Relaxed structures: Sr3AlN3

Films of Sr3AlN3 with (0001) faces were cut to different thicknesses. Each has the bulk's composition, and bare surfaces. Indices refer to the conventional cell of the ordered crystal (P63/m). The in-plane lattice was held at the bulk's, and all atoms relaxed.

Sr3AlN3 (P63/m), relaxed in PBEsol (Quantum ESPRESSO):
{"group": "P6_3/m", "cell": {"a": 7.538, "c": 5.322}, "sites": [["Al", "2c", "1/3", "2/3", 0.25], ["N", "6h", 0.1029, 0.4082, 0.25], ["Sr", "6h", 0.0734, 0.3586, 0.75]]}

The (0001) surface of Sr3AlN3 (P63/m), 5.3 Å film, relaxed in PBEsol (Quantum ESPRESSO):
14
Lattice="7.5384 0 0 -3.7692 6.5284 0 0 0 15.6667" pbc="T T F"
Al 3.769 2.176 6.471
N 4.817 0.635 6.615
N 1.911 2.039 6.615
Sr -0.824 2.303 6.556
N 4.58 3.854 6.615
Sr 2.187 4.664 6.556
Sr -1.363 6.09 6.556
Sr 5.132 0.438 9.111
Sr 1.583 1.865 9.111
N -0.811 2.675 9.051
Sr 4.593 4.226 9.111
N 1.858 4.489 9.051
N -1.047 5.893 9.051
Al 0 4.352 9.195

The (0001) surface of Sr3AlN3 (P63/m), 8.0 Å film, relaxed in PBEsol (Quantum ESPRESSO):
21
Lattice="7.5384 0 0 -3.7692 6.5284 0 0 0 18.3333" pbc="T T F"
Al 3.769 2.176 6.395
N 4.777 0.611 6.575
N 1.909 2.086 6.575
Sr -0.812 2.263 6.578
N 4.621 3.832 6.575
Sr 2.215 4.694 6.578
Sr -1.403 6.1 6.578
Sr 5.054 0.499 9.167
Sr 1.674 1.902 9.167
N -0.731 2.644 9.167
Sr 4.579 4.127 9.167
Al 0 4.352 9.167
N 1.845 4.573 9.167
N -1.114 5.84 9.167
N 4.777 0.611 11.759
N 1.909 2.086 11.759
Sr -0.812 2.263 11.755
N 4.621 3.832 11.759
Sr 2.215 4.694 11.755
Sr -1.403 6.1 11.755
Al 3.769 2.176 11.939

The (0001) surface of Sr3AlN3 (P63/m), 10.7 Å film, relaxed in PBEsol (Quantum ESPRESSO):
28
Lattice="7.5384 0 0 -3.7692 6.5284 0 0 0 21" pbc="T T F"
Al 3.769 2.176 6.426
N 4.791 0.619 6.594
N 1.91 2.07 6.594
Sr -0.817 2.272 6.572
N 4.607 3.84 6.594
Sr 2.211 4.685 6.572
Sr -1.393 6.1 6.572
N -0.751 2.657 9.138
Al 0 4.352 9.117
N 1.843 4.549 9.138
N -1.092 5.85 9.138
Sr 5.089 0.488 9.175
Sr 1.647 1.877 9.175
Sr 4.571 4.163 9.175
Sr -0.802 2.365 11.825
Sr 2.122 4.652 11.825
Sr -1.32 6.04 11.825
N 4.862 0.678 11.862
N 1.926 1.979 11.862
Al 3.769 2.176 11.883
N 4.52 3.871 11.862
Sr 5.163 0.428 14.428
Sr 1.559 1.843 14.428
N -0.838 2.689 14.406
Sr 4.586 4.257 14.428
N 1.86 4.458 14.406
N -1.021 5.91 14.406
Al 0 4.352 14.574

The (0001) surface of Sr3AlN3 (P63/m), 13.3 Å film, relaxed in PBEsol (Quantum ESPRESSO):
35
Lattice="7.5384 0 0 -3.7692 6.5284 0 0 0 23.6666" pbc="T T F"
Al 3.769 2.176 6.419
N 4.788 0.617 6.59
N 1.91 2.074 6.59
Sr -0.816 2.271 6.577
N 4.611 3.838 6.59
Sr 2.211 4.686 6.577
Sr -1.395 6.1 6.577
Al 0 4.352 9.139
Sr 5.083 0.488 9.171
Sr 1.651 1.883 9.171
N -0.745 2.653 9.151
Sr 4.574 4.158 9.171
N 1.844 4.556 9.151
N -1.099 5.847 9.151
N 4.837 0.665 11.833
N 1.927 2.007 11.833
Al 3.769 2.176 11.833
Sr -0.793 2.331 11.833
N 4.544 3.856 11.833
Sr 2.147 4.676 11.833
Sr -1.354 6.05 11.833
Sr 5.083 0.488 14.496
Sr 1.651 1.883 14.496
N -0.745 2.653 14.516
Sr 4.574 4.158 14.496
Al 0 4.352 14.528
N 1.844 4.556 14.516
N -1.099 5.847 14.516
N 4.788 0.617 17.076
N 1.91 2.074 17.076
Sr -0.816 2.271 17.09
N 4.611 3.838 17.076
Sr 2.211 4.686 17.09
Sr -1.395 6.1 17.09
Al 3.769 2.176 17.247
